Relaxed structures: YLu3Cu4C4

The Lu and Y atoms of YLu3Cu4C4 were arranged in different patterns on the sites that they share. All patterns used one cell of 24 atoms with 8 of these sites, and the atoms and the lattice relaxed.

YLu3Cu4C4 (Fmm2), relaxed in r2SCAN:
{"group": "Fmm2", "cell": {"a": 7.432, "b": 7.433, "c": 13.067}, "sites": [["C", "8c", 0, 0.246, 0.2481], ["C", "8d", 0.246, 0, 0.5019], ["Cu", "8b", 0.25, 0.25, 0.0037], ["Cu", "8b", 0.25, 0.25, 0.2463], ["Lu", "4a", 0, 0, 0.1252], ["Lu", "4a", 0, 0, 0.375], ["Lu", "4a", 0, 0, 0.6248], ["Y", "4a", 0, 0, 0.875]]}

YLu3Cu4C4 (Fmm2), relaxed in PBEsol:
{"group": "Fmm2", "cell": {"a": 7.385, "b": 7.389, "c": 12.917}, "sites": [["C", "8c", 0, 0.2462, 0.4984], ["C", "8d", 0.2462, 0, 0.7517], ["Cu", "8b", 0.25, 0.25, 0.2544], ["Cu", "8b", 0.25, 0.25, 0.4955], ["Lu", "4a", 0, 0, 0.3751], ["Lu", "4a", 0, 0, 0.625], ["Lu", "4a", 0, 0, 0.8749], ["Y", "4a", 0, 0, 0.125]]}

YLu3Cu4C4 (Fmm2), relaxed in r2SCAN+D3(BJ):
{"group": "Fmm2", "cell": {"a": 7.402, "b": 7.402, "c": 12.987}, "sites": [["C", "8c", 0, 0.246, 0.2481], ["C", "8d", 0.246, 0, 0.5019], ["Cu", "8b", 0.25, 0.25, 0.0038], ["Cu", "8b", 0.25, 0.25, 0.2462], ["Lu", "4a", 0, 0, 0.1252], ["Lu", "4a", 0, 0, 0.375], ["Lu", "4a", 0, 0, 0.6249], ["Y", "4a", 0, 0, 0.875]]}

YLu3Cu4C4 (Pmm2), relaxed in r2SCAN:
{"group": "Pmm2", "cell": {"a": 3.715, "b": 7.429, "c": 6.536}, "sites": [["C", "1c", 0.5, 0, 0.9988], ["C", "1d", 0.5, 0.5, 0.0154], ["C", "2g", 0, 0.246, 0.499], ["Cu", "2h", 0.5, 0.246, 0.4961], ["Cu", "2h", 0.5, 0.2495, 0.0102], ["Lu", "1a", 0, 0, 0.2489], ["Lu", "1a", 0, 0, 0.7496], ["Lu", "1b", 0, 0.5, 0.2574], ["Y", "1b", 0, 0.5, 0.7563]]}

YLu3Cu4C4 (Pmm2), relaxed in PBEsol:
{"group": "Pmm2", "cell": {"a": 3.695, "b": 7.384, "c": 6.459}, "sites": [["C", "1c", 0.5, 0, 0.9983], ["C", "1d", 0.5, 0.5, 0.0146], ["C", "2g", 0, 0.2464, 0.4995], ["Cu", "2h", 0.5, 0.2456, 0.4943], ["Cu", "2h", 0.5, 0.2496, 0.0121], ["Lu", "1a", 0, 0, 0.2487], ["Lu", "1a", 0, 0, 0.7498], ["Lu", "1b", 0, 0.5, 0.2574], ["Y", "1b", 0, 0.5, 0.7563]]}

YLu3Cu4C4 (Pmm2), relaxed in r2SCAN+D3(BJ):
{"group": "Pmm2", "cell": {"a": 3.7, "b": 7.399, "c": 6.496}, "sites": [["C", "1c", 0.5, 0, 0.9986], ["C", "1d", 0.5, 0.5, 0.0154], ["C", "2g", 0, 0.246, 0.499], ["Cu", "2h", 0.5, 0.2458, 0.4958], ["Cu", "2h", 0.5, 0.2495, 0.0106], ["Lu", "1a", 0, 0, 0.2488], ["Lu", "1a", 0, 0, 0.7496], ["Lu", "1b", 0, 0.5, 0.2575], ["Y", "1b", 0, 0.5, 0.7563]]}

YLu3Cu4C4 (Amm2), relaxed in r2SCAN:
{"group": "Amm2", "cell": {"a": 3.715, "b": 7.429, "c": 13.076}, "sites": [["C", "2b", 0.5, 0, 0.2498], ["C", "2b", 0.5, 0, 0.7434], ["C", "4d", 0, 0.2468, 0.4928], ["Cu", "4e", 0.5, 0.2497, 0.7484], ["Cu", "4e", 0.5, 0.2499, 0.9909], ["Lu", "2a", 0, 0, 0.3706], ["Lu", "2a", 0, 0, 0.6189], ["Lu", "2a", 0, 0, 0.8686], ["Y", "2a", 0, 0, 0.1204]]}

YLu3Cu4C4 (Amm2), relaxed in PBEsol:
{"group": "Amm2", "cell": {"a": 3.692, "b": 7.388, "c": 12.921}, "sites": [["C", "2b", 0.5, 0, 0.2493], ["C", "2b", 0.5, 0, 0.7434], ["C", "4d", 0, 0.2471, 0.4931], ["Cu", "4e", 0.5, 0.2494, 0.4901], ["Cu", "4e", 0.5, 0.2497, 0.7492], ["Lu", "2a", 0, 0, 0.3705], ["Lu", "2a", 0, 0, 0.6189], ["Lu", "2a", 0, 0, 0.8686], ["Y", "2a", 0, 0, 0.1203]]}

YLu3Cu4C4 (Amm2), relaxed in r2SCAN+D3(BJ):
{"group": "Amm2", "cell": {"a": 3.7, "b": 7.399, "c": 12.996}, "sites": [["C", "2b", 0.5, 0, 0.2497], ["C", "2b", 0.5, 0, 0.7434], ["C", "4d", 0, 0.2469, 0.4928], ["Cu", "4e", 0.5, 0.2497, 0.7486], ["Cu", "4e", 0.5, 0.25, 0.4907], ["Lu", "2a", 0, 0, 0.3706], ["Lu", "2a", 0, 0, 0.6189], ["Lu", "2a", 0, 0, 0.8686], ["Y", "2a", 0, 0, 0.1204]]}

YLu3Cu4C4 (Cmmm), relaxed in PBEsol:
{"group": "Cmmm", "cell": {"a": 7.389, "b": 12.918, "c": 7.386}, "sites": [["C", "4e", 0.25, 0.25, 0], ["C", "4f", 0.25, 0.25, 0.5], ["C", "4k", 0, 0, 0.2497], ["C", "4l", 0, 0.5, 0.2577], ["Cu", "8m", 0.25, 0.25, 0.2503], ["Cu", "8o", 0.2497, 0, 0.2549], ["Lu", "4i", 0, 0.1246, 0], ["Lu", "4j", 0, 0.1252, 0.5], ["Lu", "4j", 0, 0.3746, 0.5], ["Y", "4i", 0, 0.3753, 0]]}

YLu3Cu4C4 (Cmmm), relaxed in r2SCAN+D3(BJ):
{"group": "Cmmm", "cell": {"a": 7.402, "b": 12.986, "c": 7.404}, "sites": [["C", "4e", 0.25, 0.25, 0], ["C", "4f", 0.25, 0.25, 0.5], ["C", "4k", 0, 0, 0.2585], ["C", "4l", 0, 0.5, 0.25], ["Cu", "8m", 0.25, 0.25, 0.2504], ["Cu", "8o", 0.2497, 0.5, 0.2544], ["Lu", "4i", 0, 0.3754, 0], ["Lu", "4j", 0, 0.1253, 0.5], ["Lu", "4j", 0, 0.3748, 0.5], ["Y", "4i", 0, 0.1246, 0]]}
